Relaxed structures: PdCu

In PdCu, one Cu atom in 16 was replaced by Mg, Al or Ge. All runs used one cell of 32 atoms, in which the atoms and the lattice relaxed.

Mg substituting for Cu in PdCu (Pm-3m), 1 in 16, relaxed in r2SCAN:
{"group": "Fm-3m", "cell": {"a": 11.952}, "sites": [["Cu", "4a", 0, 0, 0], ["Cu", "8c", 0.25, 0.25, 0.25], ["Cu", "24d", 0, 0.25, 0.25], ["Cu", "24e", 0, 0, 0.2496], ["Mg", "4b", 0, 0, 0.5], ["Pd", "32f", 0.1248, 0.1248, 0.1248], ["Pd", "32f", 0.1265, 0.1265, 0.3735]]}

Mg substituting for Cu in PdCu (Pm-3m), 1 in 16, relaxed in PBEsol:
{"group": "Fm-3m", "cell": {"a": 11.883}, "sites": [["Cu", "4a", 0, 0, 0], ["Cu", "8c", 0.25, 0.25, 0.25], ["Cu", "24d", 0, 0.25, 0.25], ["Cu", "24e", 0, 0, 0.2497], ["Mg", "4b", 0, 0, 0.5], ["Pd", "32f", 0.1248, 0.1248, 0.1248], ["Pd", "32f", 0.1267, 0.1267, 0.3733]]}

Mg substituting for Cu in PdCu (Pm-3m), 1 in 16, relaxed in r2SCAN+SOC:
{"group": "Fm-3m", "cell": {"a": 11.951}, "sites": [["Cu", "4a", 0, 0, 0], ["Cu", "8c", 0.25, 0.25, 0.25], ["Cu", "24d", 0, 0.25, 0.25], ["Cu", "24e", 0, 0, 0.2496], ["Mg", "4b", 0, 0, 0.5], ["Pd", "32f", 0.1248, 0.1248, 0.1248], ["Pd", "32f", 0.1265, 0.1265, 0.3735]]}

Mg substituting for Cu in PdCu (Pm-3m), 1 in 16, relaxed in HSE06:
{"group": "Fm-3m", "cell": {"a": 12.031}, "sites": [["Cu", "4a", 0, 0, 0], ["Cu", "8c", 0.25, 0.25, 0.25], ["Cu", "24d", 0, 0.25, 0.25], ["Cu", "24e", 0, 0, 0.2491], ["Mg", "4b", 0, 0, 0.5], ["Pd", "32f", 0.125, 0.125, 0.125], ["Pd", "32f", 0.126, 0.126, 0.374]]}

Al substituting for Cu in PdCu (Pm-3m), 1 in 16, relaxed in r2SCAN:
{"group": "Fm-3m", "cell": {"a": 11.926}, "sites": [["Al", "4b", 0, 0, 0.5], ["Cu", "4a", 0, 0, 0], ["Cu", "8c", 0.25, 0.25, 0.25], ["Cu", "24d", 0, 0.25, 0.25], ["Cu", "24e", 0, 0, 0.2476], ["Pd", "32f", 0.1236, 0.1236, 0.3764], ["Pd", "32f", 0.1255, 0.1255, 0.1255]]}

Al substituting for Cu in PdCu (Pm-3m), 1 in 16, relaxed in PBEsol:
{"group": "Fm-3m", "cell": {"a": 11.858}, "sites": [["Al", "4b", 0, 0, 0.5], ["Cu", "4a", 0, 0, 0], ["Cu", "8c", 0.25, 0.25, 0.25], ["Cu", "24d", 0, 0.25, 0.25], ["Cu", "24e", 0, 0, 0.2477], ["Pd", "32f", 0.1239, 0.1239, 0.3761], ["Pd", "32f", 0.1254, 0.1254, 0.1254]]}

Al substituting for Cu in PdCu (Pm-3m), 1 in 16, relaxed in r2SCAN+SOC:
{"group": "Fm-3m", "cell": {"a": 11.926}, "sites": [["Al", "4b", 0, 0, 0.5], ["Cu", "4a", 0, 0, 0], ["Cu", "8c", 0.25, 0.25, 0.25], ["Cu", "24d", 0, 0.25, 0.25], ["Cu", "24e", 0, 0, 0.2476], ["Pd", "32f", 0.1236, 0.1236, 0.3764], ["Pd", "32f", 0.1255, 0.1255, 0.1255]]}

Al substituting for Cu in PdCu (Pm-3m), 1 in 16, relaxed in HSE06:
{"group": "Fm-3m", "cell": {"a": 12.001}, "sites": [["Al", "4b", 0, 0, 0.5], ["Cu", "4a", 0, 0, 0], ["Cu", "8c", 0.25, 0.25, 0.25], ["Cu", "24d", 0, 0.25, 0.25], ["Cu", "24e", 0, 0, 0.247], ["Pd", "32f", 0.1227, 0.1227, 0.3773], ["Pd", "32f", 0.1256, 0.1256, 0.1256]]}

Ge substituting for Cu in PdCu (Pm-3m), 1 in 16, relaxed in r2SCAN:
{"group": "Fm-3m", "cell": {"a": 11.933}, "sites": [["Cu", "4a", 0, 0, 0], ["Cu", "8c", 0.25, 0.25, 0.25], ["Cu", "24d", 0, 0.25, 0.25], ["Cu", "24e", 0, 0, 0.2448], ["Ge", "4b", 0, 0, 0.5], ["Pd", "32f", 0.1229, 0.1229, 0.3771], ["Pd", "32f", 0.126, 0.126, 0.126]]}

Ge substituting for Cu in PdCu (Pm-3m), 1 in 16, relaxed in PBEsol:
{"group": "Fm-3m", "cell": {"a": 11.862}, "sites": [["Cu", "4a", 0, 0, 0], ["Cu", "8c", 0.25, 0.25, 0.25], ["Cu", "24d", 0, 0.25, 0.25], ["Cu", "24e", 0, 0, 0.2452], ["Ge", "4b", 0, 0, 0.5], ["Pd", "32f", 0.1232, 0.1232, 0.3768], ["Pd", "32f", 0.1259, 0.1259, 0.1259]]}

Ge substituting for Cu in PdCu (Pm-3m), 1 in 16, relaxed in r2SCAN+SOC:
{"group": "Fm-3m", "cell": {"a": 11.933}, "sites": [["Cu", "4a", 0, 0, 0], ["Cu", "8c", 0.25, 0.25, 0.25], ["Cu", "24d", 0, 0.25, 0.25], ["Cu", "24e", 0, 0, 0.2449], ["Ge", "4b", 0, 0, 0.5], ["Pd", "32f", 0.1229, 0.1229, 0.3771], ["Pd", "32f", 0.1259, 0.1259, 0.1259]]}

Ge substituting for Cu in PdCu (Pm-3m), 1 in 16, relaxed in HSE06:
{"group": "Fm-3m", "cell": {"a": 12.006}, "sites": [["Cu", "4a", 0, 0, 0], ["Cu", "8c", 0.25, 0.25, 0.25], ["Cu", "24d", 0, 0.25, 0.25], ["Cu", "24e", 0, 0, 0.2446], ["Ge", "4b", 0, 0, 0.5], ["Pd", "32f", 0.122, 0.122, 0.378], ["Pd", "32f", 0.1261, 0.1261, 0.1261]]}
